Relaxed structures: PtNi3SiGe3

Biaxial strain was applied to PtNi3SiGe3 in the (001) plane. Positive strain is tensile. Indices refer to the conventional cell of the ordered crystal (Pm). The atoms and the rest of the lattice relaxed, so that the only stress is the imposed one.

PtNi3SiGe3 (Pm), relaxed in PBEsol (VASP):
{"group": "Pm", "cell": {"a": 5.372, "b": 3.479, "c": 5.82, "beta": 90.31}, "sites": [["Ge", "1a", 0.1671, 0, 0.4191], ["Ge", "1a", 0.6976, 0, 0.0692], ["Ge", "1b", 0.8135, 0.5, 0.6081], ["Ni", "1a", 0.0238, 0, 0.8137], ["Ni", "1a", 0.4943, 0, 0.6988], ["Ni", "1b", 0.0006, 0.5, 0.1764], ["Pt", "1b", 0.4934, 0.5, 0.308], ["Si", "1b", 0.3096, 0.5, 0.9067]]}

PtNi3SiGe3 (Pm), -0.8% biaxial strain in the (001) plane, relaxed in PBEsol (VASP):
{"group": "Pm", "cell": {"a": 5.329, "b": 3.451, "c": 5.876, "beta": 90.38}, "sites": [["Ge", "1a", 0.1666, 0, 0.4212], ["Ge", "1a", 0.698, 0, 0.0675], ["Ge", "1b", 0.8128, 0.5, 0.607], ["Ni", "1a", 0.0235, 0, 0.813], ["Ni", "1a", 0.4949, 0, 0.6993], ["Ni", "1b", 0.0009, 0.5, 0.1769], ["Pt", "1b", 0.4938, 0.5, 0.3069], ["Si", "1b", 0.3095, 0.5, 0.9082]]}

PtNi3SiGe3 (Pm), -1.6% biaxial strain in the (001) plane, relaxed in PBEsol (VASP):
{"group": "Pm", "cell": {"a": 5.286, "b": 3.424, "c": 5.932, "beta": 90.46}, "sites": [["Ge", "1a", 0.1661, 0, 0.4232], ["Ge", "1a", 0.6983, 0, 0.0657], ["Ge", "1b", 0.8121, 0.5, 0.606], ["Ni", "1a", 0.0232, 0, 0.8123], ["Ni", "1a", 0.4953, 0, 0.7], ["Ni", "1b", 0.0012, 0.5, 0.1774], ["Pt", "1b", 0.4944, 0.5, 0.3059], ["Si", "1b", 0.3094, 0.5, 0.9096]]}

PtNi3SiGe3 (Pm), -2.4% biaxial strain in the (001) plane, relaxed in PBEsol (VASP):
{"group": "Pm", "cell": {"a": 5.243, "b": 3.396, "c": 5.991, "beta": 90.54}, "sites": [["Ge", "1a", 0.1657, 0, 0.4251], ["Ge", "1a", 0.6987, 0, 0.0639], ["Ge", "1b", 0.8114, 0.5, 0.6049], ["Ni", "1a", 0.0228, 0, 0.8115], ["Ni", "1a", 0.4956, 0, 0.7009], ["Ni", "1b", 0.0016, 0.5, 0.178], ["Pt", "1b", 0.4951, 0.5, 0.3048], ["Si", "1b", 0.3091, 0.5, 0.911]]}

PtNi3SiGe3 (Pm), -2.4% biaxial strain in the (001) plane, other dimensions held, relaxed in PBEsol (VASP):
{"group": "Pm", "cell": {"a": 5.243, "b": 3.396, "c": 5.82, "beta": 90.3}, "sites": [["Ge", "1a", 0.1627, 0, 0.422], ["Ge", "1a", 0.696, 0, 0.0657], ["Ge", "1b", 0.8151, 0.5, 0.6077], ["Ni", "1a", 0.0254, 0, 0.8148], ["Ni", "1a", 0.4967, 0, 0.6969], ["Ni", "1b", 0.9993, 0.5, 0.1761], ["Pt", "1b", 0.4929, 0.5, 0.3088], ["Si", "1b", 0.312, 0.5, 0.9081]]}
